Relaxed structures: CuHg2GaSe4

The Cu and Hg atoms of CuHg2GaSe4 were arranged in different patterns on the sites that they share. All patterns used one cell of 16 atoms with 6 of these sites, and the atoms and the lattice relaxed.

CuHg2GaSe4 (C2), relaxed in r2SCAN (VASP):
{"group": "C2", "cell": {"a": 8.392, "b": 11.56, "c": 5.935, "beta": 134.99}, "sites": [["Cu", "2a", 0, 0, 0], ["Ga", "2b", 0, 0.25, 0.5], ["Hg", "2a", 0, 0.5001, 0], ["Hg", "2b", 0, 0.7501, 0.5], ["Se", "4c", 0.2108, 0.1233, 0.9618], ["Se", "4c", 0.2492, 0.8766, 0.46]]}

CuHg2GaSe4 (C2), relaxed in PBEsol (GPAW):
{"group": "C2", "cell": {"a": 8.342, "b": 11.538, "c": 5.899, "beta": 134.98}, "sites": [["Cu", "2a", 0, 0.9997, 0], ["Ga", "2b", 0, 0.2498, 0.5], ["Hg", "2a", 0, 0.5004, 0], ["Hg", "2b", 0, 0.7503, 0.5], ["Se", "4c", 0.2132, 0.1223, 0.9669], ["Se", "4c", 0.2469, 0.8777, 0.4602]]}

CuHg2GaSe4 (Fmm2), relaxed in PBEsol (GPAW):
{"group": "Fmm2", "cell": {"a": 8.214, "b": 8.218, "c": 11.931}, "sites": [["Cu", "4a", 0, 0, 0.25], ["Ga", "4a", 0, 0, 0.75], ["Hg", "8b", 0.25, 0.25, 0], ["Se", "8c", 0, 0.2465, 0.3591], ["Se", "8d", 0.2464, 0, 0.1409]]}

CuHg2GaSe4 (Aem2), relaxed in PBEsol (GPAW):
{"group": "Aem2", "cell": {"a": 8.375, "b": 8.294, "c": 11.546}, "sites": [["Cu", "4a", 0, 0, 0.4924], ["Ga", "4c", 0.2383, 0.25, 0.7509], ["Hg", "4b", 0.5, 0, 0.011], ["Hg", "4c", 0.2289, 0.25, 0.2508], ["Se", "4c", 0.0206, 0.25, 0.8903], ["Se", "4c", 0.4873, 0.25, 0.863], ["Se", "8d", 0.2255, 0.0169, 0.6208]]}

CuHg2GaSe4 (Ama2), relaxed in PBEsol (GPAW):
{"group": "Ama2", "cell": {"a": 8.289, "b": 8.363, "c": 11.551}, "sites": [["Cu", "4a", 0, 0, 0.0088], ["Ga", "4b", 0.25, 0.2533, 0.75], ["Hg", "4a", 0, 0, 0.4882], ["Hg", "4b", 0.25, 0.2286, 0.2497], ["Se", "4b", 0.25, 0.0103, 0.6327], ["Se", "4b", 0.25, 0.4773, 0.6136], ["Se", "8c", 0.0157, 0.2264, 0.8784]]}
